Relaxed structures: Au5Cu6Zn

In Au5Cu6Zn, one Au atom in 15 (site 2 of 3) was replaced by Ga or Hg. All runs used one cell of 36 atoms, in which the atoms and the lattice relaxed.

Au5Cu6Zn (Immm), relaxed in PBEsol:
{"group": "Immm", "cell": {"a": 3.899, "b": 7.29, "c": 11.786}, "sites": [["Au", "2b", 0, 0.5, 0.5], ["Au", "4i", 0, 0, 0.1694], ["Au", "4j", 0, 0.5, 0.1583], ["Cu", "4g", 0, 0.2488, 0], ["Cu", "8l", 0, 0.2498, 0.3344], ["Zn", "2c", 0, 0, 0.5]]}

Au5Cu6Zn (Immm), relaxed in r2SCAN+D3(BJ)-ATM:
{"group": "Immm", "cell": {"a": 3.931, "b": 7.262, "c": 11.881}, "sites": [["Au", "2b", 0, 0.5, 0.5], ["Au", "4i", 0, 0, 0.1698], ["Au", "4j", 0, 0.5, 0.1579], ["Cu", "4g", 0, 0.2486, 0], ["Cu", "8l", 0, 0.2496, 0.3349], ["Zn", "2c", 0, 0, 0.5]]}

Ga substituting for Au (site 2 of 3) in Au5Cu6Zn (Immm), 1 in 15, relaxed in r2SCAN:
{"group": "Imm2", "cell": {"a": 7.391, "b": 11.725, "c": 11.785}, "sites": [["Au", "2a", 0, 0, 0.1708], ["Au", "2b", 0, 0.5, 0.0011], ["Au", "2b", 0, 0.5, 0.3428], ["Au", "2b", 0, 0.5, 0.6565], ["Au", "4d", 0, 0.1629, 0.996], ["Au", "4d", 0, 0.163, 0.6603], ["Au", "4d", 0, 0.167, 0.3433], ["Au", "4d", 0, 0.3317, 0.169], ["Au", "4d", 0, 0.334, 0.8299], ["Cu", "4c", 0.2486, 0, 0.9983], ["Cu", "4c", 0.2499, 0, 0.3349], ["Cu", "4c", 0.25, 0.5, 0.1706], ["Cu", "8e", 0.2482, 0.3319, 0.001], ["Cu", "8e", 0.249, 0.1641, 0.8333], ["Cu", "8e", 0.2492, 0.3327, 0.6639], ["Ga", "2a", 0, 0, 0.8311], ["Zn", "2a", 0, 0, 0.4998], ["Zn", "4d", 0, 0.3323, 0.5003]]}

Ga substituting for Au (site 2 of 3) in Au5Cu6Zn (Immm), 1 in 15, relaxed in PBEsol:
{"group": "Imm2", "cell": {"a": 7.349, "b": 11.643, "c": 11.703}, "sites": [["Au", "2a", 0, 0, 0.8299], ["Au", "2b", 0, 0.5, 0.3423], ["Au", "2b", 0, 0.5, 0.658], ["Au", "2b", 0, 0.5, 0.9993], ["Au", "4d", 0, 0.1631, 0.0036], ["Au", "4d", 0, 0.1634, 0.3391], ["Au", "4d", 0, 0.1668, 0.6577], ["Au", "4d", 0, 0.3321, 0.8314], ["Au", "4d", 0, 0.3338, 0.1696], ["Cu", "4c", 0.2492, 0, 0.0014], ["Cu", "4c", 0.2499, 0, 0.33], ["Cu", "4c", 0.25, 0, 0.6654], ["Cu", "8e", 0.2487, 0.332, 0.9991], ["Cu", "8e", 0.2492, 0.1645, 0.1668], ["Cu", "8e", 0.2493, 0.3327, 0.3356], ["Ga", "2a", 0, 0, 0.1684], ["Zn", "2a", 0, 0, 0.5002], ["Zn", "4d", 0, 0.3326, 0.4998]]}

Hg substituting for Au (site 2 of 3) in Au5Cu6Zn (Immm), 1 in 15, relaxed in r2SCAN:
{"group": "Imm2", "cell": {"a": 7.288, "b": 11.851, "c": 11.955}, "sites": [["Au", "2a", 0, 0, 0.1696], ["Au", "2b", 0, 0.5, 0.3424], ["Au", "2b", 0, 0.5, 0.6596], ["Au", "2b", 0, 0.5, 0.9987], ["Au", "4d", 0, 0.1651, 0.3422], ["Au", "4d", 0, 0.1672, 0.0008], ["Au", "4d", 0, 0.1675, 0.6565], ["Au", "4d", 0, 0.3327, 0.8301], ["Au", "4d", 0, 0.3337, 0.1701], ["Cu", "4c", 0.2486, 0.5, 0.1622], ["Cu", "4c", 0.2488, 0.5, 0.5025], ["Cu", "4c", 0.2498, 0.5, 0.8344], ["Cu", "8e", 0.2464, 0.331, 0.3356], ["Cu", "8e", 0.2481, 0.3333, 0.9998], ["Cu", "8e", 0.2498, 0.3332, 0.6653], ["Hg", "2a", 0, 0, 0.8297], ["Zn", "2a", 0, 0, 0.4998], ["Zn", "4d", 0, 0.3336, 0.5]]}

Hg substituting for Au (site 2 of 3) in Au5Cu6Zn (Immm), 1 in 15, relaxed in PBEsol:
{"group": "Imm2", "cell": {"a": 7.279, "b": 11.746, "c": 11.829}, "sites": [["Au", "2a", 0, 0, 0.1692], ["Au", "2b", 0, 0.5, 0.3416], ["Au", "2b", 0, 0.5, 0.6601], ["Au", "2b", 0, 0.5, 0.9989], ["Au", "4d", 0, 0.1654, 0.3415], ["Au", "4d", 0, 0.1672, 0.0008], ["Au", "4d", 0, 0.1676, 0.6572], ["Au", "4d", 0, 0.3328, 0.8306], ["Au", "4d", 0, 0.3337, 0.1696], ["Cu", "4c", 0.2487, 0.5, 0.163], ["Cu", "4c", 0.2487, 0.5, 0.5022], ["Cu", "4c", 0.2499, 0.5, 0.8342], ["Cu", "8e", 0.247, 0.3312, 0.3349], ["Cu", "8e", 0.2486, 0.3334, 0.9998], ["Cu", "8e", 0.2498, 0.3333, 0.6657], ["Hg", "2a", 0, 0, 0.8304], ["Zn", "2a", 0, 0, 0.4999], ["Zn", "4d", 0, 0.3336, 0.4999]]}

Hg substituting for Au (site 2 of 3) in Au5Cu6Zn (Immm), 1 in 15, relaxed in r2SCAN+D3(BJ)-ATM:
{"group": "Imm2", "cell": {"a": 7.261, "b": 11.823, "c": 11.924}, "sites": [["Au", "2a", 0, 0, 0.1695], ["Au", "2b", 0, 0.5, 0.3421], ["Au", "2b", 0, 0.5, 0.6598], ["Au", "2b", 0, 0.5, 0.9987], ["Au", "4d", 0, 0.1652, 0.342], ["Au", "4d", 0, 0.1672, 0.0007], ["Au", "4d", 0, 0.1675, 0.6567], ["Au", "4d", 0, 0.3327, 0.8302], ["Au", "4d", 0, 0.3336, 0.17], ["Cu", "4c", 0.2486, 0.5, 0.5023], ["Cu", "4c", 0.2487, 0.5, 0.1623], ["Cu", "4c", 0.2499, 0.5, 0.8345], ["Cu", "8e", 0.2465, 0.3311, 0.3355], ["Cu", "8e", 0.2484, 0.3333, 0.9998], ["Cu", "8e", 0.2497, 0.3333, 0.6653], ["Hg", "2a", 0, 0, 0.8299], ["Zn", "2a", 0, 0, 0.4998], ["Zn", "4d", 0, 0.3336, 0.5]]}
